Mo2ZrTiO8 (C222)

This crystal was built from HfTiO4 (I-4m2; itself made from TiO2 by substitution) by replacing 50% of the Ti by Zr in an ordered pattern, then replacing Hf by Mo.

The geometry is from PBEsol (VASP, 520 eV cutoff) under symmetry constraints. Values from the machine-learned potential PET-OMat-S follow a separate relaxation.

Computing times, on virtual CPUs of a shared server
Method | k-points | One run
PBEsol (VASP) | 5×6×6 | 2.3 min on 6 CPUs
PET-OMat-S | n/a | under 1 s on 1 CPU
One run is the wall time to compute the 12-atom cell from scratch, at fixed geometry with those k-points, plus any analysis of its bands, orbitals and charges, which differs between methods.

PBEsol often misses the gap of magnetic compounds like this one. The density of states is a broadened average over interpolated bands, and can be 20% or more from the value at the Fermi level itself. Bulk Mo2ZrTiO8 was computed with parallel spins. At its relaxed geometry under PBEsol, one antiparallel start ends about 70 meV per magnetic atom higher, and no other order was tried.

{"space_group": "C222 (No. 21)", "abc_angstrom": [5.474, 10.186, 5.474], "angles": [90, 90, 90], "sites": [["O", "8l", 0.2578, 0.0482, 0.741], ["O", "4g", 0, 0.2092, 0], ["O", "4h", 0, 0.2976, 0.5], ["Zr", "2a", 0, 0, 0], ["Ti", "2c", 0, 0.5, 0.5], ["Mo", "4k", 0.25, 0.25, 0.7451]]}

At 0 K, PET-OMat-S finds no imaginary vibration at the zone centre.

Property | Method and value
Formation energy (eV/atom) | PBEsol gives −2.513
Spin moment per atom (μB) | PBEsol gives 0.28
Volume per atom (Å³) | PBEsol gives 12.72, PET-OMat-S gives 13.33
Bulk modulus (GPa) | PET-OMat-S gives 166
Density of states within 0.4 eV of E_F (states/eV per atom) | PBEsol gives 0.45

It has no band gap in PBEsol, and the states at the Fermi level are mainly Mo d.